Hf2ZrN (Cmmm)

The starting structure is a calculated one, made by putting other elements into a structure from the Materials Project or the Crystallography Open Database and relaxing it with the learned potential PET-OMat.

We optimised the atoms and lattice with plane-wave r2SCAN in our DFT code, keeping the symmetry. For comparison we relaxed it with the hybrid HSE06 (our DFT code).

Computing times, on virtual CPUs of a shared AMD EPYC server
Method | k-points | One run
r2SCAN (our DFT code) | 8×8×11 | 43 s on 1 CPU
r2SCAN (VASP) | 8×8×11 | not given
r2SCAN+SOC (our DFT code) | 8×8×11 | 1.7 min on 1 CPU
OFR2 (VASP) | 8×8×11 | not given
HISS (our DFT code) | 7×7×9 | 43 s on 4 CPUs
HSE06 (our DFT code) | 7×7×9 | 33 s on 4 CPUs
One run is the wall time to compute the 4-atom cell from scratch, at fixed geometry with those k-points, plus any analysis of its bands, orbitals and charges, which differs between methods.

The plasma energy is the unscreened one, from the bands' slopes on the Fermi surface, which was sampled on a fine grid of its own, and not on the k-mesh. It is not the plasmon's energy, which is shifted by transitions between bands. Among metals that have been measured, Drude fits to optical data mostly come within 10% of such values for simple and noble metals. They are up to about 40% lower for transition metals and their compounds, and lower still for strongly correlated ones. The mean over directions is a root mean square. Spin-orbit coupling can matter with Hf: in tests on metals with 5d elements, it lowered the plasma energy by 5% typically and 17% at most. The product ρλ of resistivity and mean free path follows from the Fermi surface alone, which was sampled on a fine grid of its own, and not on the k-mesh. It assumes one mean free path λ for all electrons, and gives neither ρ nor λ by itself. The smaller it is, the less resistivity a thin film's or wire's surfaces add. As a guide to real films it is rough: among metals that have been measured, fits to resistivity against thickness match it for some, and are larger for most, at times tenfold. The mean over directions is a harmonic one. Spin-orbit coupling can matter with Hf: in tests on W and Pt, it raised ρλ by 10 to 25%. HSE06 tends to make a metal's bands too wide and its moments too large, so a GGA is often nearer to measurement.

The crystal is orthorhombic (Cmmm). Its primitive cell in fractional coordinates:
a, b, c = 5.149, 5.149, 3.199 Å; α, β, γ = 90°, 90°, 123.68°
N 0 0 0.5
Zr 0.5 0.5 0.5
Hf 0.8383 0.1617 0
Hf 0.1617 0.8383 0

At 0 K, PBEsol in our DFT code finds no imaginary vibration in a supercell of 144 atoms, though the machine-learned potential MACE-MPA-0 finds almost no stiffness against one strain.

Formation energy (eV/atom): r2SCAN gives −1.047, HSE06 gives −0.994
Volume per atom (Å³): r2SCAN gives 17.65, HSE06 gives 17.72
Drude plasma energy (mean over directions), in eV: r2SCAN gives 3.75
Resistivity times mean free path, ρλ (mean over directions), in 10⁻¹⁶ Ω m²: r2SCAN gives 18.1

It has no band gap in r2SCAN, and the states at the Fermi level are mainly Hf d and Zr d. It has none in HISS or HSE06 either.